Relaxed structures: Bi2Sb

A uniaxial stress strained Bi2Sb along [001]. Positive strain is tensile. Indices refer to the conventional cell of the ordered crystal (C2/m). The atoms and the rest of the lattice relaxed, so that the only stress is the imposed one.

Bi2Sb (C2/m), -1% uniaxial strain along [001], relaxed in PBEsol (VASP):
{"group": "C2/m", "cell": {"a": 8.084, "b": 4.475, "c": 10.909, "beta": 91.64}, "sites": [["Bi", "4i", 0.0177, 0, 0.7368], ["Bi", "4i", 0.1841, 0.5, 0.0817], ["Sb", "4i", 0.1464, 0.5, 0.5813]]}

Bi2Sb (C2/m), +1% uniaxial strain along [001], relaxed in PBEsol (VASP):
{"group": "C2/m", "cell": {"a": 8.005, "b": 4.445, "c": 11.129, "beta": 92.14}, "sites": [["Bi", "4i", 0.0166, 0, 0.7341], ["Bi", "4i", 0.1829, 0.5, 0.0793], ["Sb", "4i", 0.148, 0.5, 0.5832]]}

Bi2Sb (C2/m), +2% uniaxial strain along [001], relaxed in PBEsol (VASP):
{"group": "C2/m", "cell": {"a": 7.927, "b": 4.439, "c": 11.239, "beta": 92.4}, "sites": [["Bi", "4i", 0.0139, 0, 0.7309], ["Bi", "4i", 0.1802, 0.5, 0.0766], ["Sb", "4i", 0.1513, 0.5, 0.5856]]}

Bi2Sb (C2/m), +2% uniaxial strain along [001], other dimensions held, relaxed in PBEsol (VASP):
{"group": "C2/m", "cell": {"a": 8.051, "b": 4.459, "c": 11.239, "beta": 91.88}, "sites": [["Bi", "4i", 0.018, 0, 0.7346], ["Bi", "4i", 0.1843, 0.5, 0.0796], ["Sb", "4i", 0.1463, 0.5, 0.583]]}
